Computed properties of Au2AlGaO4 (R-3m)

This crystal was modelled from AgGaO2 (R-3m) by making a 1 + 1 superlattice of Ga and Al (0001) planes, then replacing Ag by Au.

Method
Our DFT code relaxed the cell in HSE06, with our DFT code's soft PAW datasets, plane waves to 420 eV, Gaussian smearing of 0.02 eV. A copy was also relaxed with r2SCAN (our DFT code), the machine-learned potential MACE-MPA-0+D3(BJ) and r2SCAN+D3(BJ)-ATM (our DFT code).

Computing times, on virtual CPUs of a shared AMD EPYC server
Method | k-points | One run
HSE06 (our DFT code) | 10×10×10 | 27 s on 12 CPUs
r2SCAN (our DFT code) | 10×10×10 | 65 s on 1 CPU
r2SCAN+D3(BJ)-ATM (our DFT code) | 10×10×10 | 29 s on 1 CPU
HSE12s (our DFT code) | 5×5×5 | 26 s on 2 CPUs
MACE-MPA-0+D3(BJ) | n/a | under 1 s on 1 CPU
One run is the wall time to compute the 8-atom cell from scratch, at fixed geometry with those k-points, plus any analysis of its bands, orbitals and charges, which differs between methods. Semilocal runs correct the energies, forces and stresses of HSE12s (our DFT code) for a coarse k-mesh, and a single run's time leaves them out.

Structure
The crystal is trigonal (R-3m). Its primitive cell in extended XYZ format, in Å:
8
Lattice="2.9603 0 0 -1.4801 2.5637 0 0 -1.7091 12.2027" pbc="T T T"
O 0 0 2.124
O 1.48 -0.855 8.149
O 0 1.709 3.977
O 1.48 0.855 10.155
Al 1.48 0.855 3.051
Ga 0 0 9.152
Au 0 0 0.036
Au 0 1.709 6.065

Al has 6 O at 1.94 Å; Ga has 6 O at 1.98 Å.

Stability
At 0 K, PBEsol in our DFT code finds no imaginary vibration at the zone centre.

Properties
Property | HSE06 | r2SCAN | MACE-MPA-0+D3(BJ) | r2SCAN+D3(BJ)-ATM
Band gap (eV) | 1.38 | 0.54 | n/a | 0.55
Formation energy (eV/atom) | −1.553 | −1.701 | −1.676 | −1.720
Volume per atom (Å³) | 11.58 | 11.58 | 11.74 | 11.50
Mean static permittivity | n/a | n/a | n/a | 11.8
Bulk modulus (GPa) | 185 | 187 | 161 | n/a
Harmonic-mean electron mass (m_e) | n/a | 0.461 | n/a | 0.465

In HSE06 the gap is indirect. Local-orbital PBEsol in the program SIESTA disagrees on the band gap, giving 0.17 eV. PBEsol in our DFT code disagrees on the band gap, giving 0.17 eV.